Relaxed structures: LiO

In LiO, every Li atom was replaced by Na or K. Each began in the structure of LiO, and the atoms and the lattice relaxed within its symmetry.

LiO (C2/m), relaxed in r2SCAN+D4 (our DFT code):
{"group": "C2/m", "cell": {"a": 5.611, "b": 3.464, "c": 3.875, "beta": 112.49}, "sites": [["Li", "4i", 0.2167, 0, 0.2507], ["O", "4i", 0.1136, 0, 0.6842]]}

LiO (C2/m), relaxed in HISS (our DFT code):
{"group": "C2/m", "cell": {"a": 5.652, "b": 3.451, "c": 3.854, "beta": 112.41}, "sites": [["Li", "4i", 0.2174, 0, 0.248], ["O", "4i", 0.1095, 0, 0.6779]]}

LiO (C2/m), relaxed in LDA (SIESTA):
{"group": "C2/m", "cell": {"a": 5.518, "b": 3.493, "c": 3.853, "beta": 113.3}, "sites": [["Li", "4i", 0.2213, 0, 0.251], ["O", "4i", 0.1175, 0, 0.6849]]}

NaO (C2/m), unstable to distortion according to a learned potential, relaxed in r2SCAN+D4 (our DFT code):
{"group": "C2/m", "cell": {"a": 6.452, "b": 4.172, "c": 4.367, "beta": 114.09}, "sites": [["Na", "4i", 0.2355, 0, 0.2532], ["O", "4i", 0.098, 0, 0.6724]]}

NaO (C2/m), unstable to distortion according to a learned potential, relaxed in HISS (our DFT code):
{"group": "C2/m", "cell": {"a": 6.53, "b": 4.146, "c": 4.363, "beta": 114.1}, "sites": [["Na", "4i", 0.2333, 0, 0.2506], ["O", "4i", 0.0946, 0, 0.6656]]}

NaO (C2/m), unstable to distortion according to a learned potential, relaxed in LDA (SIESTA):
{"group": "C2/m", "cell": {"a": 6.385, "b": 4.119, "c": 4.326, "beta": 114.54}, "sites": [["Na", "4i", 0.2352, 0, 0.2526], ["O", "4i", 0.1001, 0, 0.6724]]}

KO (C2/m), unstable to distortion according to a learned potential, relaxed in r2SCAN (our DFT code):
{"group": "C2/m", "cell": {"a": 7.398, "b": 4.876, "c": 4.765, "beta": 115.71}, "sites": [["K", "4i", 0.2476, 0.5, 0.7334], ["O", "4i", 0.0775, 0, 0.6667]]}

KO (C2/m), unstable to distortion according to a learned potential, relaxed in PBEsol (our DFT code):
{"group": "C2/m", "cell": {"a": 7.343, "b": 4.858, "c": 4.743, "beta": 115.0}, "sites": [["K", "4i", 0.2487, 0, 0.26], ["O", "4i", 0.079, 0, 0.6634]]}

KO (C2/m), unstable to distortion according to a learned potential, relaxed in r2SCAN+D4 (our DFT code):
{"group": "C2/m", "cell": {"a": 7.374, "b": 4.864, "c": 4.75, "beta": 115.78}, "sites": [["K", "4i", 0.2468, 0.5, 0.7326], ["O", "4i", 0.0776, 0, 0.6674]]}

KO (C2/m), unstable to distortion according to a learned potential, relaxed in HISS (our DFT code):
{"group": "C2/m", "cell": {"a": 7.381, "b": 4.86, "c": 4.779, "beta": 114.92}, "sites": [["K", "4i", 0.2475, 0, 0.2594], ["O", "4i", 0.0777, 0, 0.6579]]}

KO (C2/m), unstable to distortion according to a learned potential, relaxed in HSE06 (VASP):
{"group": "C2/m", "cell": {"a": 7.434, "b": 4.897, "c": 4.834, "beta": 114.92}, "sites": [["K", "4i", 0.2472, 0, 0.2593], ["O", "4i", 0.0789, 0, 0.6593]]}

KO (C2/m), unstable to distortion according to a learned potential, relaxed in LDA (SIESTA):
{"group": "C2/m", "cell": {"a": 7.11, "b": 4.765, "c": 4.595, "beta": 115.32}, "sites": [["K", "4i", 0.244, 0.5, 0.7332], ["O", "4i", 0.0797, 0, 0.6698]]}
